Relaxed structures: Al5S8

Films of Al5S8 with (001) faces were cut to different thicknesses. Each has the bulk's composition, and bare surfaces. The in-plane lattice was held at the bulk's, and all atoms relaxed.

Al5S8 (F-43m), relaxed in r2SCAN+D3(BJ)-ATM:
{"group": "F-43m", "cell": {"a": 9.839}, "sites": [["Al", "4a", 0, 0, 0], ["Al", "16e", 0.1169, 0.1169, 0.6169], ["S", "16e", 0.1216, 0.1216, 0.3784], ["S", "16e", 0.1334, 0.1334, 0.8666]]}

The (001) surface of Al5S8 (F-43m), 4.9 Å film, relaxed in r2SCAN:
13
Lattice="6.9888 0 0 0 6.9888 0 0 0 15.6311" pbc="T T F"
S 0 1.53 6.41
S 0 5.458 6.41
S 3.494 1.598 6.497
S 3.494 5.391 6.497
Al 1.806 0 6.949
Al 5.182 0 6.949
Al 3.494 3.494 7.816
Al 0 1.806 8.682
Al 0 5.182 8.682
S 1.598 3.494 9.134
S 5.391 3.494 9.134
S 1.53 0 9.221
S 5.458 0 9.221

The (001) surface of Al5S8 (F-43m), 4.9 Å film, relaxed in PBEsol:
13
Lattice="6.9462 0 0 0 6.9462 0 0 0 15.6311" pbc="T T F"
S 0 1.533 6.404
S 0 5.413 6.404
S 3.473 1.594 6.476
S 3.473 5.352 6.476
Al 1.793 0 6.95
Al 5.153 0 6.95
Al 3.473 3.473 7.816
Al 0 1.793 8.681
Al 0 5.153 8.681
S 1.533 0 9.228
S 5.413 0 9.228
S 1.594 3.473 9.155
S 5.352 3.473 9.155

The (001) surface of Al5S8 (F-43m), 4.9 Å film, relaxed in r2SCAN+D3(BJ)-ATM:
13
Lattice="6.9571 0 0 0 6.9571 0 0 0 15.6311" pbc="T T F"
S 0 1.532 6.412
S 0 5.425 6.412
S 3.479 1.596 6.488
S 3.479 5.362 6.488
Al 1.798 0 6.946
Al 5.159 0 6.946
Al 3.479 3.479 7.816
Al 0 1.798 8.685
Al 0 5.159 8.685
S 1.596 3.479 9.143
S 5.362 3.479 9.143
S 1.532 0 9.219
S 5.425 0 9.219

The (001) surface of Al5S8 (F-43m), 9.8 Å film, relaxed in r2SCAN:
26
Lattice="6.9888 0 0 0 6.9888 0 0 0 20.5436" pbc="T T F"
S 3.494 1.614 6.381
S 3.494 5.375 6.381
S 0 1.453 6.52
S 0 5.536 6.52
Al 1.87 0 6.952
Al 5.118 0 6.952
Al 3.494 3.494 7.71
Al 0 1.604 8.96
S 1.591 3.494 9.022
S 5.398 3.494 9.022
Al 0 5.385 8.96
S 1.685 0 9.177
S 5.304 0 9.177
S 3.494 1.809 11.367
S 3.494 5.18 11.367
S 0 1.904 11.521
S 0 5.085 11.521
Al 1.89 3.494 11.584
Al 5.099 3.494 11.584
Al 0 0 12.833
Al 3.494 1.624 13.591
Al 3.494 5.365 13.591
S 2.042 3.494 14.024
S 4.947 3.494 14.024
S 1.881 0 14.163
S 5.108 0 14.163

The (001) surface of Al5S8 (F-43m), 9.8 Å film, relaxed in PBEsol:
26
Lattice="6.9462 0 0 0 6.9462 0 0 0 20.5436" pbc="T T F"
S 3.473 1.606 6.375
S 3.473 5.34 6.375
S 0 1.464 6.561
S 0 5.482 6.561
Al 1.855 0 6.98
Al 5.091 0 6.98
Al 3.473 3.473 7.719
Al 0 1.59 8.979
S 1.581 3.473 9.042
S 5.366 3.473 9.042
Al 0 5.356 8.979
S 1.702 0 9.216
S 5.244 0 9.216
S 3.473 1.771 11.328
S 3.473 5.175 11.328
S 0 1.893 11.502
S 0 5.054 11.502
Al 1.883 3.473 11.565
Al 5.063 3.473 11.565
Al 0 0 12.825
Al 3.473 1.618 13.564
Al 3.473 5.328 13.564
S 2.009 3.473 13.983
S 4.938 3.473 13.983
S 1.867 0 14.169
S 5.079 0 14.169

The (001) surface of Al5S8 (F-43m), 9.8 Å film, relaxed in r2SCAN+D3(BJ)-ATM:
26
Lattice="6.9571 0 0 0 6.9571 0 0 0 20.5436" pbc="T T F"
S 3.479 1.61 6.383
S 3.479 5.348 6.383
S 0 1.459 6.535
S 0 5.498 6.535
Al 1.86 0 6.96
Al 5.097 0 6.96
Al 3.479 3.479 7.715
Al 0 1.598 8.969
S 1.587 3.479 9.031
S 5.371 3.479 9.031
Al 0 5.359 8.969
S 1.687 0 9.185
S 5.27 0 9.185
S 3.479 1.792 11.358
S 3.479 5.165 11.358
S 0 1.892 11.513
S 0 5.065 11.513
Al 1.881 3.479 11.575
Al 5.076 3.479 11.575
Al 0 0 12.829
Al 3.479 1.619 13.583
Al 3.479 5.339 13.583
S 2.02 3.479 14.009
S 4.937 3.479 14.009
S 1.869 0 14.161
S 5.088 0 14.161

The (001) surface of Al5S8 (F-43m), 14.7 Å film, relaxed in r2SCAN:
39
Lattice="6.9888 0 0 0 6.9888 0 0 0 25.4562" pbc="T T F"
S 3.494 1.618 6.338
S 3.494 5.371 6.338
S 0 1.42 6.5
S 0 5.569 6.5
Al 1.895 0 6.936
Al 5.093 0 6.936
Al 3.494 3.494 7.684
Al 0 1.6 8.956
S 1.602 3.494 8.989
S 5.387 3.494 8.989
Al 0 5.388 8.956
S 1.705 0 9.155
S 5.284 0 9.155
S 0 1.889 11.421
S 0 5.099 11.421
S 3.494 1.823 11.505
S 3.494 5.165 11.505
Al 1.863 3.494 11.609
Al 5.126 3.494 11.609
Al 0 0 12.728
Al 3.494 1.863 13.847
Al 3.494 5.126 13.847
S 1.889 0 14.035
S 5.099 0 14.035
S 1.823 3.494 13.951
S 5.165 3.494 13.951
S 0 1.705 16.301
S 0 5.284 16.301
Al 1.6 0 16.5
Al 5.388 0 16.5
S 3.494 1.602 16.468
S 3.494 5.387 16.468
Al 3.494 3.494 17.772
Al 0 1.895 18.52
Al 0 5.093 18.52
S 1.42 0 18.957
S 5.569 0 18.957
S 1.618 3.494 19.118
S 5.371 3.494 19.118

The (001) surface of Al5S8 (F-43m), 14.7 Å film, relaxed in PBEsol:
39
Lattice="6.9462 0 0 0 6.9462 0 0 0 25.4562" pbc="T T F"
S 3.473 1.605 6.361
S 3.473 5.342 6.361
S 0 1.476 6.581
S 0 5.47 6.581
Al 1.856 0 6.977
Al 5.09 0 6.977
Al 3.473 3.473 7.705
Al 0 1.591 8.98
Al 0 5.355 8.98
S 1.602 3.473 9.052
S 5.344 3.473 9.052
S 1.721 0 9.218
S 5.225 0 9.218
S 0 1.883 11.429
S 0 5.063 11.429
S 3.473 1.784 11.516
S 3.473 5.162 11.516
Al 1.857 3.473 11.583
Al 5.089 3.473 11.583
Al 0 0 12.728
Al 3.473 1.857 13.873
S 1.784 3.473 13.94
S 5.162 3.473 13.94
Al 3.473 5.089 13.873
S 1.883 0 14.027
S 5.063 0 14.027
S 0 1.721 16.239
S 0 5.225 16.239
S 3.473 1.602 16.405
S 3.473 5.344 16.405
Al 1.591 0 16.476
Al 5.355 0 16.476
Al 3.473 3.473 17.751
Al 0 1.856 18.479
Al 0 5.09 18.479
S 1.476 0 18.875
S 5.47 0 18.875
S 1.605 3.473 19.095
S 5.342 3.473 19.095

The (001) surface of Al5S8 (F-43m), 14.7 Å film, relaxed in r2SCAN+D3(BJ)-ATM:
39
Lattice="6.9571 0 0 0 6.9571 0 0 0 25.4562" pbc="T T F"
S 3.479 1.61 6.36
S 3.479 5.347 6.36
S 0 1.455 6.545
S 0 5.503 6.545
Al 1.87 0 6.955
Al 5.087 0 6.955
Al 3.479 3.479 7.698
Al 0 1.597 8.972
S 1.604 3.479 9.025
S 5.353 3.479 9.025
Al 0 5.36 8.972
S 1.706 0 9.18
S 5.251 0 9.18
S 0 1.879 11.429
S 0 5.078 11.429
S 3.479 1.805 11.516
S 3.479 5.152 11.516
Al 1.853 3.479 11.594
Al 5.104 3.479 11.594
Al 0 0 12.728
Al 3.479 1.853 13.862
S 1.805 3.479 13.941
S 5.152 3.479 13.941
Al 3.479 5.104 13.862
S 1.879 0 14.027
S 5.078 0 14.027
S 0 1.706 16.276
S 0 5.251 16.276
S 3.479 1.604 16.431
S 3.479 5.353 16.431
Al 1.597 0 16.484
Al 5.36 0 16.484
Al 3.479 3.479 17.758
Al 0 1.87 18.501
Al 0 5.087 18.501
S 1.455 0 18.911
S 5.503 0 18.911
S 1.61 3.479 19.096
S 5.347 3.479 19.096
